Relaxed structures: Hf2CN

In Hf2CN, every N atom was replaced by B or O. Each began in the structure of Hf2CN, and the atoms and the lattice relaxed within its symmetry.

Hf2CN (I41/amd), relaxed in LDA (VASP):
{"group": "I4_1/amd", "origin": 2, "cell": {"a": 4.516, "c": 9.077}, "sites": [["C", "4b", 0, 0.25, 0.375], ["Hf", "8e", 0, 0.25, 0.127], ["N", "4a", 0, 0.25, 0.875]]}

Hf2CN (I41/amd), relaxed in TM (VASP):
{"group": "I4_1/amd", "origin": 2, "cell": {"a": 4.555, "c": 9.159}, "sites": [["C", "4b", 0, 0.25, 0.375], ["Hf", "8e", 0, 0.25, 0.1278], ["N", "4a", 0, 0.25, 0.875]]}

Hf2CN (I41/amd), relaxed in LAK (VASP):
{"group": "I4_1/amd", "origin": 2, "cell": {"a": 4.595, "c": 9.251}, "sites": [["C", "4b", 0, 0.25, 0.375], ["Hf", "8e", 0, 0.25, 0.1289], ["N", "4a", 0, 0.25, 0.875]]}

Hf2CN (I41/amd), relaxed in WC (SIESTA):
{"group": "I4_1/amd", "origin": 2, "cell": {"a": 4.557, "c": 9.168}, "sites": [["C", "4b", 0, 0.25, 0.375], ["Hf", "8e", 0, 0.25, 0.1277], ["N", "4a", 0, 0.25, 0.875]]}

Hf2CB (I41/amd), relaxed in PBEsol (our DFT code):
{"group": "I4_1/amd", "origin": 2, "cell": {"a": 4.695, "c": 9.361}, "sites": [["B", "4a", 0, 0.25, 0.875], ["C", "4b", 0, 0.25, 0.375], ["Hf", "8e", 0, 0.25, 0.133]]}

Hf2CB (I41/amd), relaxed in LDA (VASP):
{"group": "I4_1/amd", "origin": 2, "cell": {"a": 4.666, "c": 9.308}, "sites": [["B", "4a", 0, 0.25, 0.875], ["C", "4b", 0, 0.25, 0.375], ["Hf", "8e", 0, 0.25, 0.1331]]}

Hf2CB (I41/amd), relaxed in TM (VASP):
{"group": "I4_1/amd", "origin": 2, "cell": {"a": 4.704, "c": 9.378}, "sites": [["B", "4a", 0, 0.25, 0.875], ["C", "4b", 0, 0.25, 0.375], ["Hf", "8e", 0, 0.25, 0.1329]]}

Hf2CB (I41/amd), relaxed in LAK (VASP):
{"group": "I4_1/amd", "origin": 2, "cell": {"a": 4.76, "c": 9.487}, "sites": [["B", "4a", 0, 0.25, 0.875], ["C", "4b", 0, 0.25, 0.375], ["Hf", "8e", 0, 0.25, 0.1334]]}

Hf2CO (I41/amd), relaxed in PBEsol (our DFT code):
{"group": "I4_1/amd", "origin": 2, "cell": {"a": 4.539, "c": 9.266}, "sites": [["C", "4b", 0, 0.25, 0.375], ["Hf", "8e", 0, 0.25, 0.1374], ["O", "4a", 0, 0.25, 0.875]]}

Hf2CO (I41/amd), relaxed in LDA (VASP):
{"group": "I4_1/amd", "origin": 2, "cell": {"a": 4.501, "c": 9.159}, "sites": [["C", "4b", 0, 0.25, 0.375], ["Hf", "8e", 0, 0.25, 0.136], ["O", "4a", 0, 0.25, 0.875]]}

Hf2CO (I41/amd), relaxed in TM (VASP):
{"group": "I4_1/amd", "origin": 2, "cell": {"a": 4.546, "c": 9.259}, "sites": [["C", "4b", 0, 0.25, 0.375], ["Hf", "8e", 0, 0.25, 0.1372], ["O", "4a", 0, 0.25, 0.875]]}

Hf2CO (I41/amd), relaxed in LAK (VASP):
{"group": "I4_1/amd", "origin": 2, "cell": {"a": 4.587, "c": 9.402}, "sites": [["C", "4b", 0, 0.25, 0.375], ["Hf", "8e", 0, 0.25, 0.1398], ["O", "4a", 0, 0.25, 0.875]]}

Hf2CO (I41/amd), relaxed in WC (SIESTA):
{"group": "I4_1/amd", "origin": 2, "cell": {"a": 4.548, "c": 9.291}, "sites": [["C", "4b", 0, 0.25, 0.375], ["Hf", "8e", 0, 0.25, 0.1378], ["O", "4a", 0, 0.25, 0.875]]}

Hf2CB (I41/amd), held on the lattice of Hf2CN, relaxed in r2SCAN (our DFT code):
{"group": "I4_1/amd", "origin": 2, "cell": {"a": 4.576, "c": 9.208}, "sites": [["B", "4a", 0, 0.25, 0.875], ["C", "4b", 0, 0.25, 0.375], ["Hf", "8e", 0, 0.25, 0.1323]]}

Hf2CB (I41/amd), held on the lattice of Hf2CN, relaxed in PBEsol (our DFT code):
{"group": "I4_1/amd", "origin": 2, "cell": {"a": 4.549, "c": 9.149}, "sites": [["B", "4a", 0, 0.25, 0.875], ["C", "4b", 0, 0.25, 0.375], ["Hf", "8e", 0, 0.25, 0.1321]]}

Hf2CB (I41/amd), held on the lattice of Hf2CN, relaxed in LDA (VASP):
{"group": "I4_1/amd", "origin": 2, "cell": {"a": 4.516, "c": 9.076}, "sites": [["B", "4a", 0, 0.25, 0.875], ["C", "4b", 0, 0.25, 0.375], ["Hf", "8e", 0, 0.25, 0.1322]]}

Hf2CB (I41/amd), held on the lattice of Hf2CN, relaxed in TM (VASP):
{"group": "I4_1/amd", "origin": 2, "cell": {"a": 4.555, "c": 9.159}, "sites": [["B", "4a", 0, 0.25, 0.875], ["C", "4b", 0, 0.25, 0.375], ["Hf", "8e", 0, 0.25, 0.132]]}

Hf2CB (I41/amd), held on the lattice of Hf2CN, relaxed in LAK (VASP):
{"group": "I4_1/amd", "origin": 2, "cell": {"a": 4.595, "c": 9.251}, "sites": [["B", "4a", 0, 0.25, 0.875], ["C", "4b", 0, 0.25, 0.375], ["Hf", "8e", 0, 0.25, 0.1325]]}
